Relaxed structures from a DFT study of Cu on Al's site in MgAl2O4 (Fd-3m)

They can include metastable forms and reference structures, such as a clean host or a free molecule. Learned potentials proposed many of the starting structures, and made any amorphous part.

A periodic cell (Al23CuMg12O48, charge +1, net moment 1 μB), relaxed in DD-RSH-CAM:
84
Lattice="-8.0847 -4.0424 4.0424 -4.0424 4.0424 8.0847 -4.0424 8.0847 -4.0424" pbc="T T T"
Al -4.021 6.091 -1.992
O -5.927 6.174 -1.917
O -9.977 3.938 -0.113
O -4.145 6.182 -0.108
O -5.951 7.961 -0.118
Al -2.012 2.031 0.006
Al -8.071 4.038 -0.021
Al -6.05 6.058 -0.018
O -3.922 1.907 0.108
O -6.174 4.157 0.108
O -7.968 5.952 0.075
Mg -7.06 1.008 1.01
Mg -11.111 5.057 1.009
Mg -7.061 9.099 1.002
O -3.918 0.114 1.896
O -10.204 1.91 1.911
O -2.132 1.905 1.899
O -7.967 4.172 1.91
O -6.177 5.953 1.891
Al -8.076 6.057 1.913
Al -10.08 0.009 2.039
Al -2.017 0.002 2.014
Al -4.037 2.022 2.016
Al -6.049 4.041 2.016
O -8.185 -0.106 2.138
O -5.944 2.136 2.132
O -12.231 3.938 2.145
O -4.149 3.929 2.13
O -8.183 7.933 2.135
O -9.972 6.171 2.154
Mg -5.055 -1.002 3.002
Mg -9.078 3.028 3.041
Mg -5.038 7.063 3.02
O -8.187 -1.9 3.93
O -9.98 -0.105 3.932
O -4.146 2.128 3.926
O -5.932 3.915 3.924
O -8.168 5.966 3.916
O -9.978 7.928 3.935
Al -8.074 0 4.044
Al -6.045 2.009 4.039
Al -12.146 4.037 4.05
Al -4.028 4.039 4.034
Al -10.216 6.057 4.039
Cu -8.072 8.208 4.046
O -6.16 0.104 4.163
O -7.951 1.904 4.166
O -10.204 4.179 4.152
O -12.046 5.951 4.15
O -6.159 8.208 4.162
O -7.943 10.059 4.174
Mg -11.107 1.01 5.058
Mg -11.116 9.098 5.061
Mg -6.95 4.945 5.166
O -12.01 4.156 5.943
O -3.931 4.164 5.945
O -10.226 5.955 5.931
O -7.955 0.107 5.957
O -6.154 1.896 5.964
O -7.954 8.215 5.962
Al -6.066 -0.008 6.052
Al -8.08 2.011 6.071
Al -10.097 4.042 6.065
Al -12.139 6.056 6.072
O -9.984 2.136 6.173
O -8.191 3.917 6.184
O -14.038 6.173 6.193
O -5.937 6.195 6.182
O -12.239 7.962 6.169
Mg -9.117 -1.001 7.061
Mg -5.049 3.052 7.068
Mg -9.098 7.064 7.074
O -8.19 2.128 7.972
O -9.986 3.931 7.965
O -12.229 6.18 7.973
Al -10.101 2.023 8.08
Al -8.083 4.039 8.088
Al -14.113 6.094 8.097
O -10.221 0.115 8.2
O -12.008 1.909 8.195
O -6.172 4.163 8.187
O -10.218 1.906 9.984
Al -10.105 0.003 10.103
Al -12.111 2.031 10.105

A periodic cell (Al23CuMg12O48, net moment 2 μB), relaxed in DD-RSH-CAM:
84
Lattice="-8.0847 -4.0424 4.0424 -4.0424 4.0424 8.0847 -4.0424 8.0847 -4.0424" pbc="T T T"
Al -4.035 6.071 -2.013
Al -6.062 8.085 -2.021
O -5.945 6.178 -1.908
O -9.984 3.931 -0.116
O -4.155 6.183 -0.108
O -5.951 7.97 -0.114
Al -2.02 2.021 0
Al -8.078 4.042 -0.005
Al -6.061 6.064 -0.001
O -3.927 1.907 0.115
O -6.172 4.158 0.114
O -7.967 5.944 0.109
Mg -7.073 1.01 1.011
Mg -11.121 5.046 1.004
Mg -7.068 9.1 1.008
O -3.927 0.113 1.906
O -10.209 1.918 1.915
O -2.134 1.907 1.907
O -7.967 4.154 1.901
O -6.178 5.948 1.906
Al -10.098 0.007 2.028
Al -4.04 2.021 2.021
Al -6.061 4.042 2.021
Al -8.088 6.057 2.014
O -8.194 -0.114 2.14
O -5.947 2.135 2.135
O -12.241 3.931 2.14
O -4.153 3.93 2.136
O -9.999 6.168 2.126
O -8.211 7.957 2.096
Mg -5.051 -1.011 3.033
Mg -9.087 3.04 3.037
Mg -5.048 7.07 3.027
O -8.2 -1.909 3.925
O -9.985 -0.113 3.931
O -4.154 2.136 3.927
O -5.947 3.928 3.929
O -8.21 6.138 3.914
O -10.029 7.956 3.914
Al -8.082 0.001 4.043
Al -6.061 2.021 4.042
Al -12.13 4.042 4.047
Al -4.04 4.042 4.043
Al -10.111 6.056 4.037
Cu -8.083 8.085 4.042
O -6.18 0.113 4.152
O -7.966 1.911 4.158
O -10.224 4.154 4.158
O -12.016 5.944 4.157
O -6.137 8.213 4.17
O -7.955 10.031 4.171
Mg -11.113 1.01 5.052
Mg -7.067 5.051 5.058
Mg -11.117 9.1 5.056
O -7.972 0.113 5.945
O -6.176 1.904 5.949
O -3.928 4.156 5.95
O -10.218 5.949 5.947
O -12.01 4.158 5.953
O -7.955 8.213 5.988
Al -6.068 -0.007 6.056
Al -8.083 2.021 6.064
Al -10.103 4.042 6.064
Al -12.125 6.064 6.064
O -9.99 2.135 6.179
O -8.195 3.928 6.177
O -14.032 6.178 6.179
O -5.946 6.181 6.178
O -12.24 7.97 6.173
Mg -9.093 -1.011 7.074
Mg -5.056 3.034 7.069
Mg -9.097 7.07 7.077
O -8.198 2.135 7.97
O -9.99 3.929 7.971
O -12.234 6.182 7.97
Al -10.104 2.021 8.085
Al -8.083 4.042 8.084
Al -14.139 6.071 8.09
O -10.218 0.113 8.198
O -12.01 1.907 8.197
O -6.176 4.157 8.198
O -10.217 1.908 9.991
Al -10.104 0 10.105
Al -12.124 2.021 10.104

A periodic cell (Al23CuMg12O48, charge -1, net moment 1 μB), relaxed in DD-RSH-CAM:
84
Lattice="-8.0847 -4.0424 4.0424 -4.0424 4.0424 8.0847 -4.0424 8.0847 -4.0424" pbc="T T T"
Al -4.025 6.102 -2.025
O -5.956 6.194 -1.919
O -9.952 3.97 -0.139
O -4.179 6.202 -0.099
O -5.978 7.974 -0.109
Al -2.033 2.032 -0.01
Al -8.069 4.047 -0.027
Al -6.069 6.069 -0.005
O -3.938 1.914 0.109
O -6.161 4.163 0.099
O -7.96 5.935 0.089
Mg -7.093 1.023 1.002
Mg -11.149 5.009 0.979
Mg -7.093 9.089 1.021
O -3.939 0.12 1.904
O -2.148 1.917 1.904
O -10.182 1.953 1.945
O -7.957 4.125 1.856
O -6.183 5.943 1.908
Al -10.111 0.044 2.017
Al -2.028 0.007 2.024
Al -4.048 2.026 2.016
Al -6.068 4.045 2.008
Al -8.114 6.035 2.015
O -8.241 7.913 2.029
Al -10.113 8.051 2.015
O -8.192 -0.11 2.144
O -5.948 2.135 2.128
O -4.157 3.932 2.128
O -10.042 6.141 2.086
O -12.267 3.97 2.176
Mg -5.055 -1.013 3.04
Mg -5.075 7.09 3.04
Mg -9.075 3.085 3.053
O -8.214 -1.914 3.914
O -9.983 -0.11 3.936
O -4.158 2.138 3.923
O -5.945 3.923 3.924
O -8.272 5.935 3.856
O -10.097 7.913 3.887
Al -8.091 0.005 4.037
Al -6.064 2.02 4.042
Al -4.046 4.047 4.035
Al -10.113 6.035 4.014
Cu -8.091 8.089 4.037
O -6.198 0.12 4.138
Al -12.155 4.047 4.059
O -7.967 1.924 4.161
O -10.272 4.125 4.171
O -12.039 5.935 4.168
O -6.085 8.266 4.187
O -7.909 10.244 4.219
Mg -11.126 1.023 5.034
Mg -7.085 5.038 5.043
Mg -11.106 9.089 5.034
O -7.99 0.12 5.93
O -3.936 4.172 5.934
O -10.219 5.943 5.945
O -6.175 1.904 5.952
O -12.029 4.163 5.967
O -7.941 8.266 6.046
Al -8.085 2.02 6.064
Al -10.12 4.045 6.06
Al -12.133 6.069 6.058
O -12.237 7.974 6.15
O -10 2.136 6.179
O -8.203 3.923 6.183
O -14.047 6.194 6.172
O -5.964 6.19 6.164
Mg -9.088 -1.013 7.073
Mg -5.054 3.056 7.073
Mg -9.088 7.09 7.053
O -12.227 6.201 7.949
O -8.205 2.138 7.97
O -10 3.932 7.971
Al -10.112 2.026 8.08
Al -8.093 4.047 8.081
Al -14.153 6.102 8.103
O -10.224 0.12 8.189
O -12.019 1.914 8.189
O -6.194 4.172 8.192
O -10.224 1.917 9.98
Al -10.104 0.007 10.099
Al -12.138 2.032 10.095

A periodic cell (Al23CuMg12O48, charge -2), relaxed in DD-RSH-CAM:
84
Lattice="-8.0847 -4.0424 4.0424 -4.0424 4.0424 8.0847 -4.0424 8.0847 -4.0424" pbc="T T T"
Al -4.007 6.086 -2.01
Al -6.069 8.085 -2.013
O -5.952 6.187 -1.919
O -9.936 3.97 -0.15
O -4.187 6.225 -0.069
O -5.992 7.971 -0.11
Al -2.025 2.028 -0.007
Al -8.058 4.047 -0.037
Al -6.069 6.068 -0.005
O -3.937 1.907 0.113
O -6.146 4.164 0.1
O -7.95 5.91 0.059
Mg -7.115 1.018 1.003
Mg -11.157 4.965 0.971
Mg -7.104 9.084 1.025
O -7.946 4.124 1.842
O -3.943 0.116 1.909
O -2.146 1.914 1.909
O -6.187 5.95 1.909
O -8.3 7.874 1.866
Al -10.106 0.056 2.021
O -10.159 1.987 1.969
Al -4.047 2.025 2.016
Al -6.07 4.052 2.002
Al -8.131 6.051 2.006
Al -10.121 8.034 2.007
O -5.948 2.137 2.124
O -4.154 3.934 2.125
O -10.066 6.106 2.062
O -8.17 -0.123 2.171
O -12.277 3.97 2.192
Mg -5.056 -1.01 3.064
Mg -9.067 3.127 3.061
Mg -5.081 7.095 3.052
O -8.301 5.893 3.827
O -10.261 7.874 3.827
O -8.212 -1.941 3.916
O -4.16 2.145 3.919
O -5.943 3.932 3.921
O -9.956 -0.123 3.958
Al -8.092 0.005 4.036
Al -6.072 2.023 4.04
Al -4.044 4.047 4.034
Al -10.122 6.051 3.997
Cu -8.109 8.127 4.021
O -6.227 0.131 4.116
Al -12.165 4.047 4.07
O -7.97 1.95 4.158
O -10.286 4.124 4.182
O -12.069 5.91 4.177
O -5.924 8.303 4.247
O -7.878 10.291 4.25
Mg -11.124 1.018 5.013
Mg -7.096 5.064 5.031
Mg -11.102 9.084 5.023
O -8.012 0.131 5.901
O -6.181 1.911 5.947
O -3.932 4.162 5.934
O -10.219 5.95 5.941
O -12.027 4.164 5.981
Al -8.088 2.023 6.056
Al -10.125 4.052 6.058
Al -12.132 6.068 6.058
O -12.238 7.971 6.136
Al -14.14 8.084 6.059
O -10.004 2.137 6.179
O -8.207 3.932 6.184
O -14.047 6.187 6.175
O -5.957 6.181 6.171
O -7.881 8.303 6.205
Mg -9.076 7.095 7.047
Mg -9.064 -1.01 7.072
Mg -5.043 3.033 7.084
O -12.197 6.225 7.941
O -8.209 2.145 7.967
O -10.003 3.934 7.974
Al -10.112 2.025 8.08
Al -8.093 4.047 8.084
Al -14.137 6.085 8.12
O -10.219 0.116 8.184
O -12.015 1.906 8.191
O -6.194 4.162 8.196
O -10.218 1.914 9.982
Al -12.135 2.028 10.102

A periodic cell (Al23CuMg12O48, charge -4), relaxed in DD-RSH-CAM:
84
Lattice="-8.0847 -4.0424 4.0424 -4.0424 4.0424 8.0847 -4.0424 8.0847 -4.0424" pbc="T T T"
Al -4.013 6.152 -1.991
Al -6.08 8.111 -1.932
O -5.944 6.235 -1.847
O -9.771 4.06 -0.219
Al -7.968 4.045 -0.09
Al -2.017 1.999 -0.009
O -7.881 5.856 0.023
Al -6.061 6.084 0.032
O -4.184 6.221 -0.019
O -6.045 7.974 0.015
O -3.93 1.9 0.121
O -6.079 4.146 0.113
Mg -11.224 4.752 0.9
Mg -7.1 1.005 1.02
Mg -7.199 9.101 1.196
O -8.416 7.707 1.644
O -7.906 4.095 1.827
O -3.942 0.122 1.94
O -2.145 1.932 1.934
O -6.181 5.931 1.933
Al -10.131 0.061 1.996
O -10.11 1.954 2.014
Al -4.029 2.024 2.039
Al -6.045 4.054 2.003
O -10.1 5.913 2.016
Al -8.191 5.97 1.969
O -8.192 -0.15 2.138
O -5.936 2.139 2.12
O -4.132 3.929 2.14
O -12.344 4.052 2.353
Mg -9.082 3.17 3.043
Mg -5.024 -1.025 3.147
Mg -5.111 7.092 3.089
O -10.561 7.674 3.688
O -8.334 5.897 3.803
O -8.222 -1.967 3.9
O -9.982 -0.15 3.931
O -4.17 2.141 3.931
O -5.946 3.942 3.901
Al -10.169 5.96 3.935
Cu -8.309 8.507 3.879
Al -8.125 -0.001 3.994
Al -6.11 2.029 4.015
O -6.288 0.135 4.056
O -8.027 1.961 4.09
Al -4.029 4.027 4.059
Al -12.218 4.034 4.161
O -10.302 4.09 4.22
O -5.974 8.349 4.227
O -12.122 5.835 4.256
O -7.647 10.9 4.467
Mg -10.901 9.1 4.909
Mg -11.104 1.002 5.021
Mg -7.118 5.058 5.009
O -8.076 0.145 5.822
O -6.28 1.955 5.838
O -3.91 4.153 5.931
O -10.2 5.929 5.948
Al -6.116 -0.042 6.015
Al -8.108 2.03 6.012
Al -14.061 8.107 6.046
O -12.015 4.14 6.056
Al -10.125 4.052 6.083
Al -12.099 6.079 6.069
O -5.982 6.176 6.141
O -12.114 7.973 6.082
O -10.005 2.139 6.187
O -8.224 3.941 6.179
O -13.992 6.227 6.196
O -7.892 8.345 6.177
Mg -9.046 7.092 7.019
Mg -8.949 -1.015 7.109
Mg -4.988 2.816 7.163
O -12.149 6.224 7.947
O -8.195 2.141 7.954
O -9.985 3.928 7.994
Al -10.084 2.02 8.092
Al -8.066 4.027 8.097
Al -14.105 6.157 8.127
O -10.185 0.117 8.184
O -12.005 1.898 8.195
O -6.195 4.161 8.219
O -10.196 1.928 9.976
Al -12.137 1.994 10.107

A periodic cell (Al23CuMg12O48, charge +2), relaxed in HSE06:
84
Lattice="-8.0847 -4.0424 4.0424 -4.0424 4.0424 8.0847 -4.0424 8.0847 -4.0424" pbc="T T T"
Al -4.044 6.098 -1.975
O -5.935 6.165 -1.905
O -10.014 3.923 -0.092
O -4.149 6.152 -0.104
O -5.95 7.965 -0.105
Al -2.026 2.015 0.012
Al -8.086 4.037 0.001
Al -6.068 6.058 0.007
O -3.931 1.907 0.111
O -6.188 4.15 0.115
O -7.988 5.961 0.115
Mg -7.052 0.998 1.019
Mg -11.122 5.078 1.016
Mg -7.041 9.129 0.988
O -3.93 0.102 1.911
O -10.237 1.887 1.901
O -2.137 1.904 1.915
O -7.991 4.148 1.927
O -6.201 5.949 1.916
Al -2.032 0.003 2.021
Al -4.047 2.015 2.027
Al -6.064 4.027 2.034
Al -8.091 6.017 1.987
O -8.204 -0.105 2.121
Al -10.069 -0.007 2.069
O -5.957 2.127 2.14
O -12.23 3.923 2.125
O -4.165 3.928 2.144
O -9.982 6.189 2.156
O -8.192 7.975 2.174
Mg -5.061 -1.01 3.015
Mg -9.096 3.001 3.042
Mg -5.031 7.027 2.998
O -8.203 -1.898 3.935
O -10.017 -0.105 3.934
O -4.163 2.122 3.942
O -5.965 3.925 3.941
O -8.196 6.208 3.943
O -9.964 7.975 3.946
Al -8.09 -0.005 4.048
Al -6.068 2.016 4.043
Al -4.049 4.035 4.05
Al -10.151 6.017 4.047
Cu -8.089 8.079 4.05
Al -12.137 4.036 4.052
O -10.211 4.148 4.147
O -6.166 0.093 4.162
O -7.977 1.888 4.161
O -12.023 5.961 4.15
O -6.213 8.182 4.151
O -7.985 9.951 4.153
Mg -11.119 0.998 5.086
Mg -7.044 5.028 5.094
Mg -11.15 9.129 5.098
O -10.222 5.949 5.937
O -7.987 8.182 5.925
Al -6.11 -0.002 6.028
O -7.976 0.093 5.972
O -6.177 1.883 5.961
O -12.023 4.15 5.95
O -3.941 4.147 5.968
Al -8.095 2.016 6.07
Al -10.104 4.027 6.075
Al -12.132 6.058 6.07
O -9.999 2.127 6.181
O -8.197 3.925 6.173
O -14.043 6.165 6.203
O -5.961 6.191 6.177
O -12.243 7.965 6.189
Mg -5.095 3.042 7.043
Mg -9.123 -1.01 7.077
Mg -9.14 7.027 7.107
O -8.196 2.122 7.976
O -9.994 3.928 7.973
O -12.243 6.152 7.99
Al -10.111 2.015 8.091
Al -8.089 4.035 8.09
Al -14.114 6.098 8.094
O -10.228 0.102 8.208
O -12.027 1.907 8.207
O -6.171 4.147 8.198
O -10.223 1.904 10.001
Al -10.118 0.003 10.107
Al -12.126 2.015 10.112

A periodic cell (Al23CuMg12O48, charge +1, net moment 1 μB), relaxed in HSE06:
84
Lattice="-8.0847 -4.0424 4.0424 -4.0424 4.0424 8.0847 -4.0424 8.0847 -4.0424" pbc="T T T"
Al -4.027 6.066 -1.979
Al -6.056 8.082 -2.027
O -5.929 6.163 -1.91
O -9.998 3.914 -0.103
O -4.138 6.171 -0.098
O -5.939 7.969 -0.116
Al -2.009 2.017 0.004
Al -8.073 4.042 -0.004
Al -6.056 6.062 0
O -3.918 1.908 0.11
O -6.17 4.156 0.115
O -7.973 5.953 0.094
Mg -7.051 1.004 1.016
Mg -11.11 5.057 1.007
Mg -7.045 9.114 0.991
O -3.919 0.106 1.906
O -10.213 1.908 1.905
O -2.122 1.904 1.909
O -7.973 4.168 1.923
O -6.182 5.962 1.911
Al -10.071 -0.003 2.045
Al -4.034 2.02 2.021
Al -6.053 4.043 2.026
Al -8.084 6.058 1.975
O -8.182 -0.108 2.13
O -5.946 2.136 2.132
O -12.221 3.914 2.119
O -4.148 3.934 2.134
O -9.981 6.172 2.135
O -8.202 7.967 2.094
Mg -5.051 -1.006 3.016
Mg -9.085 3.024 3.032
Mg -5.022 7.053 3.011
O -8.186 -1.909 3.931
O -9.988 -0.108 3.934
O -4.149 2.132 3.933
O -5.952 3.938 3.934
O -8.188 6.23 3.932
O -10.028 7.967 3.915
Al -8.076 -0.002 4.041
Al -6.058 2.022 4.036
Al -12.121 4.042 4.045
Al -4.035 4.041 4.042
Al -10.142 6.059 4.034
Cu -8.076 8.09 4.042
O -6.165 0.106 4.148
O -10.195 4.167 4.144
O -12.023 5.952 4.145
O -7.969 9.941 4.148
O -7.966 1.906 4.151
O -6.123 8.2 4.166
Mg -11.102 1.003 5.066
Mg -7.044 5.055 5.073
Mg -11.127 9.114 5.072
O -6.17 1.899 5.948
O -12.002 4.155 5.948
O -10.207 5.961 5.936
Al -6.082 -0.001 6.037
O -7.971 0.106 5.952
O -3.925 4.144 5.958
O -7.952 8.199 5.99
Al -8.082 2.022 6.059
Al -10.092 4.042 6.065
Al -12.117 6.062 6.061
Al -14.144 8.081 6.062
O -9.987 2.136 6.172
O -8.184 3.938 6.165
O -14.027 6.163 6.188
O -5.941 6.182 6.176
O -12.233 7.969 6.178
Mg -5.07 3.032 7.047
Mg -9.101 -1.006 7.067
Mg -9.107 7.053 7.094
O -8.185 2.132 7.968
O -9.984 3.934 7.97
O -12.215 6.171 7.98
Al -10.096 2.02 8.083
Al -8.076 4.041 8.083
Al -14.095 6.065 8.091
O -10.211 0.106 8.199
O -12.007 1.907 8.2
O -6.159 4.144 8.192
O -10.208 1.904 9.995
Al -12.113 2.017 10.109

A periodic cell (Al23CuMg12O48, charge +2), relaxed in DD-RSH-CAM:
84
Lattice="-8.0847 -4.0424 4.0424 -4.0424 4.0424 8.0847 -4.0424 8.0847 -4.0424" pbc="T T T"
Al -4.049 6.099 -1.974
O -5.932 6.169 -1.903
O -10.01 3.918 -0.095
O -4.153 6.155 -0.111
O -5.944 7.961 -0.109
Al -2.028 2.013 0.014
Al -8.086 4.036 0.002
Al -6.069 6.058 0.006
O -3.93 1.904 0.114
O -6.193 4.154 0.121
O -7.984 5.96 0.123
Mg -7.056 0.997 1.019
Mg -11.123 5.078 1.016
Mg -7.037 9.13 0.986
O -3.927 0.106 1.908
O -10.248 1.876 1.89
O -2.141 1.902 1.913
O -7.988 4.154 1.926
O -6.205 5.946 1.915
Al -2.033 0.006 2.02
Al -4.048 2.015 2.028
Al -6.062 4.024 2.035
Al -8.089 6.015 1.986
O -8.211 -0.111 2.125
Al -10.069 -0.011 2.069
O -5.955 2.128 2.141
O -12.234 3.918 2.129
O -4.168 3.925 2.146
O -9.974 6.197 2.165
O -8.188 7.977 2.201
Mg -5.061 -1.009 3.015
Mg -9.099 2.995 3.039
Mg -5.027 7.027 2.996
O -8.207 -1.895 3.931
O -10.013 -0.111 3.927
O -4.164 2.126 3.941
O -5.962 3.924 3.94
O -8.192 6.228 3.946
Al -8.09 -0.006 4.048
Al -6.066 2.017 4.04
Al -4.048 4.036 4.048
Al -10.152 6.016 4.05
O -9.937 7.978 3.951
Cu -8.09 8.078 4.049
Al -12.136 4.037 4.053
O -10.212 4.154 4.15
O -6.242 8.18 4.146
O -6.167 0.099 4.17
O -7.972 1.882 4.166
O -12.016 5.96 4.154
O -7.988 9.929 4.151
Mg -11.119 0.997 5.082
Mg -7.039 5.025 5.099
Mg -11.153 9.13 5.101
O -12.018 4.153 5.946
O -10.223 5.946 5.934
O -7.992 8.179 5.896
Al -6.111 -0.001 6.028
O -7.969 0.099 5.972
O -6.18 1.878 5.958
O -3.938 4.149 5.962
Al -8.098 2.017 6.072
Al -10.104 4.024 6.076
Al -12.132 6.057 6.069
O -9.997 2.128 6.184
O -8.199 3.924 6.177
O -14.041 6.169 6.206
O -5.958 6.194 6.18
O -12.247 7.961 6.194
Mg -5.098 3.048 7.04
Mg -9.124 -1.009 7.077
Mg -9.142 7.027 7.112
O -8.198 2.126 7.974
O -9.992 3.925 7.97
O -12.249 6.155 7.985
Al -10.111 2.015 8.091
Al -8.09 4.036 8.091
Al -14.112 6.099 8.09
O -10.23 0.106 8.211
O -12.024 1.904 8.208
O -6.176 4.149 8.2
O -10.225 1.902 9.998
Al -10.118 0.006 10.106
Al -12.124 2.013 10.11

A periodic cell (Al23CuMg12O48, charge +1, net moment 1 μB), relaxed in DD-RSH-CAM:
84
Lattice="-8.0847 -4.0424 4.0424 -4.0424 4.0424 8.0847 -4.0424 8.0847 -4.0424" pbc="T T T"
Al -6.059 8.084 -2.021
Al -4.029 6.073 -1.911
O -5.922 6.169 -1.896
O -9.989 3.906 -0.11
O -4.144 6.177 -0.077
O -5.937 7.967 -0.112
Al -2.022 2.031 0.002
Al -8.049 4.047 -0.01
Al -6.063 6.066 0.013
O -3.923 1.912 0.114
O -6.158 4.163 0.115
O -7.967 5.944 0.106
Mg -7.036 1 1.019
Mg -11.117 5.057 1
Mg -7.054 9.1 1.008
O -3.915 0.111 1.907
O -10.222 1.916 1.895
O -2.124 1.904 1.907
O -7.964 4.144 1.895
O -6.184 5.949 1.912
Al -10.084 0.005 2.031
Al -4.03 2.018 2.025
Al -6.051 4.037 2.026
Al -8.09 6.032 1.989
O -8.194 -0.107 2.125
O -5.934 2.134 2.137
O -12.226 3.912 2.133
O -4.15 3.926 2.141
O -9.991 6.167 2.129
O -8.198 7.953 2.121
Mg -5.045 -1.01 3.023
Mg -9.081 3.03 3.037
Mg -5.039 7.066 3.023
O -8.2 -1.905 3.917
O -9.994 -0.106 3.92
O -4.145 2.13 3.934
O -5.938 3.919 3.936
O -8.207 6.105 3.91
O -9.99 7.955 3.92
Al -8.08 0 4.038
Al -6.055 2.01 4.031
Al -4.029 4.041 4.035
Al -10.127 6.031 4.027
Cu -8.079 7.96 4.032
Al -12.128 4.046 4.064
O -6.172 8.238 4.148
O -6.173 0.103 4.15
O -7.964 1.9 4.153
O -10.223 4.144 4.155
O -12.011 5.946 4.153
O -7.974 10.201 4.171
Mg -11.099 1.001 5.079
Mg -7.059 5.029 5.059
Mg -11.11 9.1 5.062
O -7.967 0.104 5.945
O -6.176 1.886 5.94
O -3.918 4.165 5.941
O -10.203 5.948 5.931
O -7.965 8.241 5.945
Al -6.073 -0.015 6.044
O -12.002 4.161 5.958
Al -8.087 2.009 6.062
Al -10.094 4.035 6.068
Al -12.101 6.065 6.054
Al -14.138 8.084 6.06
O -9.98 2.133 6.183
O -8.184 3.919 6.179
O -14.015 6.169 6.198
O -5.955 6.188 6.164
O -12.228 7.966 6.182
Mg -5.157 3.13 6.964
Mg -9.093 -1.01 7.072
Mg -9.093 7.068 7.075
O -8.184 2.129 7.972
O -9.975 3.926 7.97
O -12.191 6.176 7.974
Al -10.091 2.018 8.088
Al -8.083 4.041 8.089
Al -14.021 6.069 8.092
O -10.209 0.11 8.203
O -12.002 1.91 8.195
O -6.179 4.166 8.199
O -10.212 1.904 9.995
Al -12.117 2.031 10.096

A periodic cell (Al23CuMg12O48, charge +2), relaxed in r2SCAN:
84
Lattice="-8.0847 -4.0424 4.0424 -4.0424 4.0424 8.0847 -4.0424 8.0847 -4.0424" pbc="T T T"
Al -4.036 6.095 -1.979
O -5.934 6.166 -1.902
O -10.012 3.926 -0.095
O -4.151 6.155 -0.103
O -5.95 7.967 -0.104
Al -2.028 2.013 0.015
Al -8.084 4.039 0.001
Al -6.07 6.059 0.009
O -3.932 1.906 0.111
O -6.185 4.149 0.117
O -7.988 5.96 0.112
Mg -7.059 0.998 1.02
Mg -11.125 5.074 1.014
Mg -7.042 9.123 0.994
O -3.931 0.103 1.909
O -10.227 1.897 1.911
O -2.14 1.906 1.918
O -7.986 4.145 1.926
O -6.2 5.947 1.918
Al -2.033 0.004 2.022
Al -4.05 2.016 2.029
Al -6.061 4.027 2.037
Al -8.095 6.021 1.99
O -8.205 -0.109 2.124
Al -10.075 0.002 2.064
O -5.96 2.125 2.137
O -12.233 3.926 2.127
O -4.161 3.93 2.141
O -9.99 6.182 2.149
O -8.2 7.968 2.141
Mg -5.06 -1.01 3.014
Mg -9.091 3.005 3.047
Mg -5.034 7.031 3.001
O -8.205 -1.9 3.934
O -10.014 -0.108 3.933
O -4.158 2.121 3.944
O -5.966 3.927 3.945
O -8.204 6.168 3.934
O -9.997 7.968 3.938
Al -6.064 2.018 4.042
Al -4.049 4.034 4.046
Al -10.148 6.021 4.043
Cu -8.098 8.072 4.04
Al -8.086 -0.009 4.052
Al -12.138 4.039 4.055
O -6.164 0.098 4.157
O -7.974 1.885 4.164
O -10.212 4.145 4.153
O -12.026 5.96 4.15
O -6.196 8.189 4.156
O -7.978 9.979 4.161
Mg -11.118 0.999 5.08
Mg -7.047 5.032 5.09
Mg -11.145 9.123 5.095
O -10.22 5.947 5.938
O -7.982 8.189 5.942
Al -6.107 -0.008 6.031
O -7.981 0.098 5.975
O -6.178 1.882 5.96
O -12.021 4.149 5.953
O -3.94 4.145 5.964
Al -8.096 2.018 6.074
Al -10.101 4.027 6.078
Al -12.129 6.059 6.069
O -10.001 2.125 6.178
O -8.193 3.928 6.172
O -14.04 6.166 6.205
O -5.958 6.193 6.18
O -12.242 7.967 6.189
Mg -5.094 3.041 7.044
Mg -9.124 -1.01 7.078
Mg -9.137 7.031 7.104
O -8.194 2.121 7.98
O -9.998 3.93 7.977
O -12.241 6.155 7.987
Al -10.11 2.016 8.089
Al -8.092 4.034 8.089
Al -14.117 6.095 8.103
O -10.229 0.103 8.208
O -12.027 1.906 8.207
O -6.174 4.145 8.198
O -10.22 1.906 9.999
Al -10.116 0.004 10.106
Al -12.123 2.013 10.111
